FeRuSi4 (Pmma)

FeRuSi4 was modelled from FeSi2 (P4/mmm) by making a 2 + 2 superlattice of Fe and Ru (110) planes.

We optimised the atoms and lattice with plane-wave r2SCAN in VASP, keeping the symmetry. For comparison we relaxed it with PBEsol (VASP) and the machine-learned potential PET-OMat-S.

Computing times, on virtual CPUs of a shared Intel Xeon server
Method | k-points | One run
r2SCAN (VASP) | 8×6×4 | 3.3 min on 2 CPUs
PBEsol (VASP) | 8×6×4 | 3.1 min on 1 CPU
rMS-RPBEl (VASP) | 8×6×4 | 4.8 min on 2 CPUs
SCAN (VASP) | 8×6×4 | 5.5 min on 2 CPUs
PET-OMat-S | n/a | under 1 s on 1 CPU
One run is the wall time to compute the 12-atom cell from scratch, at fixed geometry with those k-points, plus any analysis of its bands, orbitals and charges, which differs between methods.

The properties listed below are for a state with no moment on Fe. Optical values are for the mean permittivity over polarisations, from direct transitions, broadened by 0.1 eV or more, and lack excitons, local fields and phonons. They have a k-mesh of their own (16×12×8), which can leave them a few per cent off. Free electrons have Gaussian fillings of 0.2 eV here, and an assumed damping of 0.1 eV. In tests on known metals, the reflectance of orange or red light was typically 5 points off, but up to 30 in coloured ones such as copper and gold. In tests on known crystals, the index and extinction at 193 nm were typically 0.1 off, and at times 0.6.

Formation energy (eV/atom): r2SCAN gives −0.287, PBEsol gives −0.478, PET-OMat-S gives −0.375
Volume per atom (Å³): r2SCAN gives 13.30, PBEsol gives 13.23, PET-OMat-S gives 13.58
Reflectance at 589 nm (%): r2SCAN gives 41.4, PBEsol gives 44.3
Refractive index at 589 nm: r2SCAN gives 3.95, PBEsol gives 4.14
Extinction coefficient at 193 nm: r2SCAN gives 2.83, PBEsol gives 3.12
Bulk modulus (GPa): PET-OMat-S gives 170

It has no band gap in r2SCAN, and the states at the Fermi level are mainly Fe d and Ru d.

At 0 K, PET-OMat-S finds no imaginary vibration in a supercell of 48 atoms.

The crystal is orthorhombic (Pmma). Its primitive cell in POSCAR format:
FeRuSi4
1.0
0 -3.936 0
-5.1688 0 0
0 0 -7.8425
Si Ru Fe
8 2 2
Direct
0.5 0.2779 0.0119
0.5 0.2723 0.4899
0 0.2723 0.2601
0 0.2779 0.7381
0.5 0.7221 0.0119
0.5 0.7277 0.4899
0 0.7277 0.2601
0 0.7221 0.7381
0 0 0.0041
0.5 0 0.7459
0 0 0.4963
0.5 0 0.2537